Relaxed structures: TaSe2

Biaxial strain was applied to TaSe2 in the (0001) plane. Positive strain is tensile. The atoms and the rest of the lattice relaxed, so that the only stress is the imposed one.

TaSe2 (P-3m1), -2% biaxial strain in the (0001) plane, relaxed in rev-vdW-DF2 (VASP):
{"group": "P-3m1", "cell": {"a": 3.4, "c": 6.354}, "sites": [["Se", "2d", "1/3", "2/3", 0.2672], ["Ta", "1a", 0, 0, 0]]}

TaSe2 (P-3m1), -1% biaxial strain in the (0001) plane, relaxed in rev-vdW-DF2 (VASP):
{"group": "P-3m1", "cell": {"a": 3.434, "c": 6.31}, "sites": [["Se", "2d", "1/3", "2/3", 0.2666], ["Ta", "1a", 0, 0, 0]]}

TaSe2 (P-3m1), +1% biaxial strain in the (0001) plane, relaxed in rev-vdW-DF2 (VASP):
{"group": "P-3m1", "cell": {"a": 3.504, "c": 6.233}, "sites": [["Se", "2d", "1/3", "2/3", 0.2649], ["Ta", "1a", 0, 0, 0]]}

TaSe2 (P-3m1), +2% biaxial strain in the (0001) plane, relaxed in rev-vdW-DF2 (VASP):
{"group": "P-3m1", "cell": {"a": 3.539, "c": 6.198}, "sites": [["Se", "2d", "1/3", "2/3", 0.2639], ["Ta", "1a", 0, 0, 0]]}

TaSe2 (P-3m1), +2% biaxial strain in the (0001) plane, other dimensions held, relaxed in rev-vdW-DF2 (VASP):
{"group": "P-3m1", "cell": {"a": 3.539, "c": 6.269}, "sites": [["Se", "2d", "1/3", "2/3", 0.2612], ["Ta", "1a", 0, 0, 0]]}
